Computed properties of In5GaNAs5 (Cm)

This crystal was derived from In5GaPAs5 (Cm; itself made from InAs by substitution) by replacing P by N.

Method
We optimised the atoms and lattice with plane-wave PBEsol in VASP, keeping the symmetry. For comparison we relaxed it with the machine-learned potential MACE-MPA-0.

Computing times, on virtual CPUs of a shared server
Method | k-points | Work | Runs | Total CPU time
PBEsol (VASP) | 6×6×3 | 3 cells of 12 atoms, relaxed | 31 | 2.9 h
r2SCAN (VASP) | 6×6×3 | 3 cells of 12 atoms, fixed geometry | 18 | 2.9 h
MACE-MPA-0 | n/a | 3 cells of 12 atoms, relaxed, with phonons and elastic constants | 454 | 5.2 min
This crystal was computed as one of a series. A total includes any relaxation, mostly from another method's geometry, and further runs for band edges, spin states, other properties or references, whose cells and meshes can differ.

Structure
The crystal is monoclinic (Cm). Its primitive cell in extended XYZ format, in Å:
12
Lattice="0 -4.1345 0 -7.6427 2.0673 -0.0268 2.6299 0 -9.3769" pbc="T T T"
N -4.763 -2.067 -6.876
Ga 1.128 0 -5.922
As -3.044 0 -3.934
As -6.428 -2.067 -3.491
As -0.28 -2.067 -6.271
As -1.27 -2.067 -0.669
As -2.377 0 -9.288
In -5.252 0 -2.511
In -1.057 0 -2.248
In -2.988 -2.067 -5.509
In -0.901 -2.067 -8.791
In -4.676 0 -7.967

Ga has 3 As at 2.46 to 2.53 and 1 N at 1.98 Å.

Stability
At 0 K, MACE-MPA-0 finds no imaginary vibration in a supercell of 24 atoms.

Properties
Method | Formation energy (eV/atom) | Volume per atom (Å³) | Bulk modulus (GPa)
PBEsol | −0.092 | 24.72 | n/a
MACE-MPA-0 | −0.140 | 25.99 | 56

It has no band gap in PBEsol. The tight-binding model GFN1-xTB has no result, as it failed a test of convergence.